Relaxed structures: Ba2CaAu

In Ba2CaAu, every Ca atom was replaced by Sr, La or Eu. Each began in the structure of Ba2CaAu, and the atoms and the lattice relaxed within its symmetry.

Ba2SrAu (Pmmn), unstable to distortion according to a learned potential, relaxed in PBEsol (VASP):
{"group": "Pmmn", "origin": 2, "cell": {"a": 4.247, "b": 11.322, "c": 7.365}, "sites": [["Au", "2b", 0.25, 0.75, 0.9739], ["Ba", "4e", 0.25, 0.0686, 0.2239], ["Sr", "2a", 0.25, 0.25, 0.7231]]}

Ba2LaAu (Pmmn), relaxed in PBEsol (VASP):
{"group": "Pmmn", "origin": 2, "cell": {"a": 4.162, "b": 11.234, "c": 7.115}, "sites": [["Au", "2b", 0.25, 0.75, 0.98], ["Ba", "4e", 0.25, 0.0657, 0.2343], ["La", "2a", 0.25, 0.25, 0.7347]]}
